Relaxed structures: BaFeO3

Biaxial strain was applied to BaFeO3 in the (111) plane. Positive strain is tensile. The atoms and the rest of the lattice relaxed, so that the only stress is the imposed one.

BaFeO3 (Pm-3m), spin-polarized, relaxed in LDA (VASP):
{"group": "Pm-3m", "cell": {"a": 3.848}, "sites": [["Ba", "1a", 0, 0, 0], ["Fe", "1b", 0.5, 0.5, 0.5], ["O", "3c", 0, 0.5, 0.5]]}

BaFeO3 (Pm-3m), spin-polarized, relaxed in LAK (VASP):
{"group": "Pm-3m", "cell": {"a": 3.987}, "sites": [["Ba", "1a", 0, 0, 0], ["Fe", "1b", 0.5, 0.5, 0.5], ["O", "3c", 0, 0.5, 0.5]]}

BaFeO3 (Pm-3m), spin-polarized, relaxed in r2SCAN-L (VASP):
{"group": "Pm-3m", "cell": {"a": 3.931}, "sites": [["Ba", "1a", 0, 0, 0], ["Fe", "1b", 0.5, 0.5, 0.5], ["O", "3c", 0, 0.5, 0.5]]}

BaFeO3 (Pm-3m), -1.2% biaxial strain in the (111) plane, spin-polarized, relaxed in r2SCAN (our DFT code):
{"group": "R-3m", "cell": {"a": 5.504, "c": 6.864}, "sites": [["Ba", "3a", 0, 0, 0], ["Fe", "3b", 0, 0, 0.5], ["O", "9e", 0, 0.5, 0]]}

BaFeO3 (Pm-3m), -1.2% biaxial strain in the (111) plane, spin-polarized, relaxed in PBEsol (our DFT code):
{"group": "R-3m", "cell": {"a": 5.428, "c": 6.771}, "sites": [["Ba", "3a", 0, 0, 0], ["Fe", "3b", 0, 0, 0.5], ["O", "9e", 0, 0.5, 0]]}

BaFeO3 (Pm-3m), -1.2% biaxial strain in the (111) plane, spin-polarized, relaxed in LDA (VASP):
{"group": "R-3m", "cell": {"a": 5.377, "c": 6.712}, "sites": [["Ba", "3a", 0, 0, 0], ["Fe", "3b", 0, 0, 0.5], ["O", "9e", 0, 0.5, 0]]}

BaFeO3 (Pm-3m), -1.2% biaxial strain in the (111) plane, spin-polarized, relaxed in LAK (VASP):
{"group": "R-3m", "cell": {"a": 5.571, "c": 6.948}, "sites": [["Ba", "3a", 0, 0, 0], ["Fe", "3b", 0, 0, 0.5], ["O", "9e", 0, 0.5, 0]]}

BaFeO3 (Pm-3m), -1.2% biaxial strain in the (111) plane, spin-polarized, relaxed in r2SCAN-L (VASP):
{"group": "R-3m", "cell": {"a": 5.492, "c": 6.846}, "sites": [["Ba", "3a", 0, 0, 0], ["Fe", "3b", 0, 0, 0.5], ["O", "9e", 0, 0.5, 0]]}

BaFeO3 (Pm-3m), -1.2% biaxial strain in the (111) plane, spin-polarized, relaxed in HSE06 (our DFT code):
{"group": "R-3m", "cell": {"a": 5.505, "c": 6.863}, "sites": [["Ba", "3a", 0, 0, 0], ["Fe", "3b", 0, 0, 0.5], ["O", "9e", 0, 0.5, 0]]}

BaFeO3 (Pm-3m), -1.2% biaxial strain in the (111) plane, spin-polarized, relaxed in HISS (our DFT code):
{"group": "R-3m", "cell": {"a": 5.493, "c": 6.847}, "sites": [["Ba", "3a", 0, 0, 0], ["Fe", "3b", 0, 0, 0.5], ["O", "9e", 0, 0.5, 0]]}

BaFeO3 (Pm-3m), +1.2% biaxial strain in the (111) plane, spin-polarized, relaxed in r2SCAN (our DFT code):
{"group": "R-3m", "cell": {"a": 5.638, "c": 6.785}, "sites": [["Ba", "3a", 0, 0, 0], ["Fe", "3b", 0, 0, 0.5], ["O", "9e", 0, 0.5, 0]]}

BaFeO3 (Pm-3m), +1.2% biaxial strain in the (111) plane, spin-polarized, relaxed in PBEsol (our DFT code):
{"group": "R-3m", "cell": {"a": 5.559, "c": 6.688}, "sites": [["Ba", "3a", 0, 0, 0], ["Fe", "3b", 0, 0, 0.5], ["O", "9e", 0, 0.5, 0]]}

BaFeO3 (Pm-3m), +1.2% biaxial strain in the (111) plane, spin-polarized, relaxed in LDA (VASP):
{"group": "R-3m", "cell": {"a": 5.508, "c": 6.622}, "sites": [["Ba", "3a", 0, 0, 0], ["Fe", "3b", 0, 0, 0.5], ["O", "9e", 0, 0.5, 0]]}

BaFeO3 (Pm-3m), +1.2% biaxial strain in the (111) plane, spin-polarized, relaxed in LAK (VASP):
{"group": "R-3m", "cell": {"a": 5.706, "c": 6.868}, "sites": [["Ba", "3a", 0, 0, 0], ["Fe", "3b", 0, 0, 0.5], ["O", "9e", 0, 0.5, 0]]}

BaFeO3 (Pm-3m), +1.2% biaxial strain in the (111) plane, spin-polarized, relaxed in r2SCAN-L (VASP):
{"group": "R-3m", "cell": {"a": 5.625, "c": 6.773}, "sites": [["Ba", "3a", 0, 0, 0], ["Fe", "3b", 0, 0, 0.5], ["O", "9e", 0, 0.5, 0]]}

BaFeO3 (Pm-3m), +1.2% biaxial strain in the (111) plane, spin-polarized, relaxed in HSE06 (our DFT code):
{"group": "R-3m", "cell": {"a": 5.639, "c": 6.789}, "sites": [["Ba", "3a", 0, 0, 0], ["Fe", "3b", 0, 0, 0.5], ["O", "9e", 0, 0.5, 0]]}

BaFeO3 (Pm-3m), +1.2% biaxial strain in the (111) plane, spin-polarized, relaxed in HISS (our DFT code):
{"group": "R-3m", "cell": {"a": 5.627, "c": 6.775}, "sites": [["Ba", "3a", 0, 0, 0], ["Fe", "3b", 0, 0, 0.5], ["O", "9e", 0, 0.5, 0]]}

BaFeO3 (Pm-3m), +2.4% biaxial strain in the (111) plane, spin-polarized, relaxed in r2SCAN (our DFT code):
{"group": "R-3m", "cell": {"a": 5.705, "c": 6.749}, "sites": [["Ba", "3a", 0, 0, 0], ["Fe", "3b", 0, 0, 0.5], ["O", "9e", 0, 0.5, 0]]}

BaFeO3 (Pm-3m), +2.4% biaxial strain in the (111) plane, spin-polarized, relaxed in PBEsol (our DFT code):
{"group": "R-3m", "cell": {"a": 5.625, "c": 6.65}, "sites": [["Ba", "3a", 0, 0, 0], ["Fe", "3b", 0, 0, 0.5], ["O", "9e", 0, 0.5, 0]]}

BaFeO3 (Pm-3m), +2.4% biaxial strain in the (111) plane, spin-polarized, relaxed in LDA (VASP):
{"group": "R-3m", "cell": {"a": 5.573, "c": 6.58}, "sites": [["Ba", "3a", 0, 0, 0], ["Fe", "3b", 0, 0, 0.5], ["O", "9e", 0, 0.5, 0]]}

BaFeO3 (Pm-3m), +2.4% biaxial strain in the (111) plane, spin-polarized, relaxed in LAK (VASP):
{"group": "R-3m", "cell": {"a": 5.774, "c": 6.835}, "sites": [["Ba", "3a", 0, 0, 0], ["Fe", "3b", 0, 0, 0.5], ["O", "9e", 0, 0.5, 0]]}

BaFeO3 (Pm-3m), +2.4% biaxial strain in the (111) plane, spin-polarized, relaxed in r2SCAN-L (VASP):
{"group": "R-3m", "cell": {"a": 5.692, "c": 6.741}, "sites": [["Ba", "3a", 0, 0, 0], ["Fe", "3b", 0, 0, 0.5], ["O", "9e", 0, 0.5, 0]]}

BaFeO3 (Pm-3m), +2.4% biaxial strain in the (111) plane, spin-polarized, relaxed in HSE06 (our DFT code):
{"group": "R-3m", "cell": {"a": 5.706, "c": 6.756}, "sites": [["Ba", "3a", 0, 0, 0], ["Fe", "3b", 0, 0, 0.5], ["O", "9e", 0, 0.5, 0]]}

BaFeO3 (Pm-3m), +2.4% biaxial strain in the (111) plane, spin-polarized, relaxed in HISS (our DFT code):
{"group": "R-3m", "cell": {"a": 5.693, "c": 6.742}, "sites": [["Ba", "3a", 0, 0, 0], ["Fe", "3b", 0, 0, 0.5], ["O", "9e", 0, 0.5, 0]]}

BaFeO3 (Pm-3m), +2.4% biaxial strain in the (111) plane, other dimensions held, spin-polarized, relaxed in r2SCAN (our DFT code):
{"group": "R-3m", "cell": {"a": 5.705, "c": 6.823}, "sites": [["Ba", "3a", 0, 0, 0], ["Fe", "3b", 0, 0, 0.5], ["O", "9e", 0, 0.5, 0]]}

BaFeO3 (Pm-3m), +2.4% biaxial strain in the (111) plane, other dimensions held, spin-polarized, relaxed in PBEsol (our DFT code):
{"group": "R-3m", "cell": {"a": 5.625, "c": 6.728}, "sites": [["Ba", "3a", 0, 0, 0], ["Fe", "3b", 0, 0, 0.5], ["O", "9e", 0, 0.5, 0]]}

BaFeO3 (Pm-3m), +2.4% biaxial strain in the (111) plane, other dimensions held, spin-polarized, relaxed in LDA (VASP):
{"group": "R-3m", "cell": {"a": 5.573, "c": 6.666}, "sites": [["Ba", "3a", 0, 0, 0], ["Fe", "3b", 0, 0, 0.5], ["O", "9e", 0, 0.5, 0]]}

BaFeO3 (Pm-3m), +2.4% biaxial strain in the (111) plane, other dimensions held, spin-polarized, relaxed in LAK (VASP):
{"group": "R-3m", "cell": {"a": 5.774, "c": 6.905}, "sites": [["Ba", "3a", 0, 0, 0], ["Fe", "3b", 0, 0, 0.5], ["O", "9e", 0, 0.5, 0]]}

BaFeO3 (Pm-3m), +2.4% biaxial strain in the (111) plane, other dimensions held, spin-polarized, relaxed in r2SCAN-L (VASP):
{"group": "R-3m", "cell": {"a": 5.692, "c": 6.808}, "sites": [["Ba", "3a", 0, 0, 0], ["Fe", "3b", 0, 0, 0.5], ["O", "9e", 0, 0.5, 0]]}

BaFeO3 (Pm-3m), +2.4% biaxial strain in the (111) plane, other dimensions held, spin-polarized, relaxed in HSE06 (our DFT code):
{"group": "R-3m", "cell": {"a": 5.706, "c": 6.824}, "sites": [["Ba", "3a", 0, 0, 0], ["Fe", "3b", 0, 0, 0.5], ["O", "9e", 0, 0.5, 0]]}

BaFeO3 (Pm-3m), +2.4% biaxial strain in the (111) plane, other dimensions held, spin-polarized, relaxed in HISS (our DFT code):
{"group": "R-3m", "cell": {"a": 5.693, "c": 6.809}, "sites": [["Ba", "3a", 0, 0, 0], ["Fe", "3b", 0, 0, 0.5], ["O", "9e", 0, 0.5, 0]]}
